Relaxed structures: ZrSe2

A uniaxial stress strained ZrSe2 along [1-100]. Positive strain is tensile. The atoms and the rest of the lattice relaxed, so that the only stress is the imposed one.

ZrSe2 (P-3m1), -2% uniaxial strain along [1-100], relaxed in PBE+D3(BJ) (GPAW):
{"group": "C2/m", "cell": {"a": 6.337, "b": 3.748, "c": 6.031, "beta": 90.42}, "sites": [["Se", "4i", 0.1661, 0.5, 0.2669], ["Zr", "2a", 0, 0, 0]]}

ZrSe2 (P-3m1), -1% uniaxial strain along [1-100], relaxed in PBE+D3(BJ) (GPAW):
{"group": "C2/m", "cell": {"a": 6.402, "b": 3.741, "c": 6.024, "beta": 90.22}, "sites": [["Se", "4i", 0.1665, 0.5, 0.266], ["Zr", "2a", 0, 0, 0]]}

ZrSe2 (P-3m1), +1% uniaxial strain along [1-100], relaxed in PBE+D3(BJ) (GPAW):
{"group": "C2/m", "cell": {"a": 6.531, "b": 3.726, "c": 6.008, "beta": 90.19}, "sites": [["Se", "4i", 0.1668, 0.5, 0.7356], ["Zr", "2a", 0, 0, 0]]}

ZrSe2 (P-3m1), +2% uniaxial strain along [1-100], relaxed in PBE+D3(BJ) (GPAW):
{"group": "C2/m", "cell": {"a": 6.596, "b": 3.72, "c": 5.997, "beta": 90.37}, "sites": [["Se", "4i", 0.167, 0.5, 0.7362], ["Zr", "2a", 0, 0, 0]]}

ZrSe2 (P-3m1), +2% uniaxial strain along [1-100], other dimensions held, relaxed in PBE+D3(BJ) (GPAW):
{"group": "C2/m", "cell": {"a": 6.596, "b": 3.733, "c": 6.018, "beta": 90.0}, "sites": [["Se", "4i", 0.1682, 0.5, 0.2625], ["Zr", "2a", 0, 0, 0]]}
